Relaxed structures: SrCl4

In SrCl4, every Sr atom was replaced by Ca or Ba. Each began in the structure of SrCl4, and the atoms and the lattice relaxed within its symmetry.

SrCl4 (P-1), relaxed in PBEsol:
{"group": "P-1", "cell": {"a": 5.342, "b": 7.846, "c": 7.937, "alpha": 66.35, "beta": 83.49, "gamma": 72.17}, "sites": [["Cl", "2i", 0.1055, 0.1655, 0.6077], ["Cl", "2i", 0.2086, 0.999, 0.1677], ["Cl", "2i", 0.2855, 0.481, 0.8522], ["Cl", "2i", 0.3732, 0.3075, 0.4294], ["Sr", "2i", 0.1487, 0.6779, 0.1041]]}

SrCl4 (P-1), relaxed in r2SCAN+D3(BJ)-ATM:
{"group": "P-1", "cell": {"a": 5.3, "b": 7.739, "c": 7.767, "alpha": 68.79, "beta": 73.53, "gamma": 85.53}, "sites": [["Cl", "2i", 0.1117, 0.5969, 0.1618], ["Cl", "2i", 0.2152, 0.1708, 0.0125], ["Cl", "2i", 0.2769, 0.8401, 0.4848], ["Cl", "2i", 0.3753, 0.4307, 0.304], ["Sr", "2i", 0.1573, 0.1025, 0.6861]]}

CaCl4 (P-1), relaxed in PBEsol:
{"group": "P-1", "cell": {"a": 5.174, "b": 7.458, "c": 7.655, "alpha": 68.37, "beta": 84.06, "gamma": 70.29}, "sites": [["Ca", "2i", 0.1415, 0.6795, 0.1039], ["Cl", "2i", 0.1115, 0.1713, 0.602], ["Cl", "2i", 0.2007, 0.9999, 0.1686], ["Cl", "2i", 0.2891, 0.4684, 0.8615], ["Cl", "2i", 0.3772, 0.3181, 0.4209]]}

BaCl4 (P-1), relaxed in PBEsol:
{"group": "P-1", "cell": {"a": 4.952, "b": 7.521, "c": 8.0, "alpha": 111.4, "beta": 90.05, "gamma": 92.89}, "sites": [["Ba", "2i", 0.268, 0.1034, 0.2865], ["Cl", "2i", 0.1157, 0.6433, 0.8694], ["Cl", "2i", 0.2234, 0.8001, 0.4665], ["Cl", "2i", 0.2489, 0.1326, 0.9156], ["Cl", "2i", 0.4147, 0.4759, 0.7118]]}

BaCl4 (P-1), relaxed in r2SCAN+D3(BJ)-ATM:
{"group": "P-1", "cell": {"a": 4.991, "b": 7.587, "c": 8.023, "alpha": 110.16, "beta": 90.35, "gamma": 93.41}, "sites": [["Ba", "2i", 0.269, 0.1001, 0.2849], ["Cl", "2i", 0.1238, 0.6372, 0.8703], ["Cl", "2i", 0.2179, 0.7948, 0.4657], ["Cl", "2i", 0.2521, 0.1322, 0.9119], ["Cl", "2i", 0.4172, 0.4801, 0.7182]]}

CaCl4 (P-1), held on the lattice of SrCl4, relaxed in r2SCAN:
{"group": "P-1", "cell": {"a": 5.355, "b": 7.89, "c": 7.894, "alpha": 68.52, "beta": 72.36, "gamma": 84.66}, "sites": [["Ca", "2i", 0.1372, 0.0864, 0.6913], ["Cl", "2i", 0.1213, 0.5897, 0.1963], ["Cl", "2i", 0.1794, 0.1749, 0.9906], ["Cl", "2i", 0.2954, 0.8831, 0.4477], ["Cl", "2i", 0.3674, 0.4133, 0.3424]]}

CaCl4 (P-1), held on the lattice of SrCl4, relaxed in PBEsol:
{"group": "P-1", "cell": {"a": 5.342, "b": 7.847, "c": 7.935, "alpha": 66.37, "beta": 83.48, "gamma": 72.17}, "sites": [["Ca", "2i", 0.139, 0.6815, 0.0927], ["Cl", "2i", 0.1123, 0.1937, 0.6042], ["Cl", "2i", 0.182, 0.986, 0.1692], ["Cl", "2i", 0.2971, 0.4487, 0.8879], ["Cl", "2i", 0.3662, 0.3439, 0.4156]]}
